Relaxed structures: Hf3Ti4N7

Shear strain was applied to Hf3Ti4N7 between [100] and [010]. The strain is the decrease of the right angle between them, in hundredths of a radian. Indices refer to the conventional cell of the ordered crystal (Immm). On the cubic axes of the simpler crystal in which Ti and Hf aren't told apart, [010] is of the type <100> and [100] is of the type <110>. Only the atoms relaxed in the strained cells.

Hf3Ti4N7 (Immm), relaxed in r2SCAN (VASP):
{"group": "Immm", "cell": {"a": 3.099, "b": 4.367, "c": 21.687}, "sites": [["Hf", "2a", 0, 0, 0], ["Hf", "4i", 0, 0, 0.2892], ["N", "2d", 0, 0.5, 0], ["N", "4j", 0, 0.5, 0.1404], ["N", "4j", 0, 0.5, 0.2863], ["N", "4j", 0, 0.5, 0.4284], ["Ti", "4i", 0, 0, 0.1396], ["Ti", "4i", 0, 0, 0.4264]]}

Hf3Ti4N7 (Immm), +1.2% shear strain between [100] and [010], relaxed in PBE (VASP):
{"group": "C2/m", "cell": {"a": 5.345, "b": 21.757, "c": 3.108, "beta": 124.87}, "sites": [["Hf", "2a", 0, 0, 0], ["Hf", "4g", 0, 0.2891, 0], ["N", "2d", 0, 0.5, 0.5], ["N", "4h", 0, 0.0719, 0.5], ["N", "4h", 0, 0.2134, 0.5], ["N", "4h", 0, 0.36, 0.5], ["Ti", "4g", 0, 0.1397, 0], ["Ti", "4g", 0, 0.4267, 0]]}

Hf3Ti4N7 (Immm), +2.4% shear strain between [100] and [010], relaxed in PBE (VASP):
{"group": "C2/m", "cell": {"a": 5.315, "b": 21.757, "c": 3.108, "beta": 124.41}, "sites": [["Hf", "2a", 0, 0, 0], ["Hf", "4g", 0, 0.2891, 0], ["N", "2d", 0, 0.5, 0.5], ["N", "4h", 0, 0.0719, 0.5], ["N", "4h", 0, 0.2134, 0.5], ["N", "4h", 0, 0.36, 0.5], ["Ti", "4g", 0, 0.1397, 0], ["Ti", "4g", 0, 0.4267, 0]]}

Hf3Ti4N7 (Immm), +3.6% shear strain between [100] and [010], relaxed in PBE (VASP):
{"group": "C2/m", "cell": {"a": 5.284, "b": 21.757, "c": 3.109, "beta": 123.95}, "sites": [["Hf", "2a", 0, 0, 0], ["Hf", "4g", 0, 0.2891, 0], ["N", "2d", 0, 0.5, 0.5], ["N", "4h", 0, 0.0719, 0.5], ["N", "4h", 0, 0.2134, 0.5], ["N", "4h", 0, 0.36, 0.5], ["Ti", "4g", 0, 0.1397, 0], ["Ti", "4g", 0, 0.4267, 0]]}

Hf3Ti4N7 (Immm), +3.6% shear strain between [100] and [010], relaxed in r2SCAN (VASP):
{"group": "C2/m", "cell": {"a": 5.264, "b": 21.687, "c": 3.099, "beta": 123.98}, "sites": [["Hf", "2a", 0, 0, 0], ["Hf", "4g", 0, 0.2892, 0], ["N", "2d", 0, 0.5, 0.5], ["N", "4h", 0, 0.0716, 0.5], ["N", "4h", 0, 0.2137, 0.5], ["N", "4h", 0, 0.3596, 0.5], ["Ti", "4g", 0, 0.1396, 0], ["Ti", "4g", 0, 0.4264, 0]]}
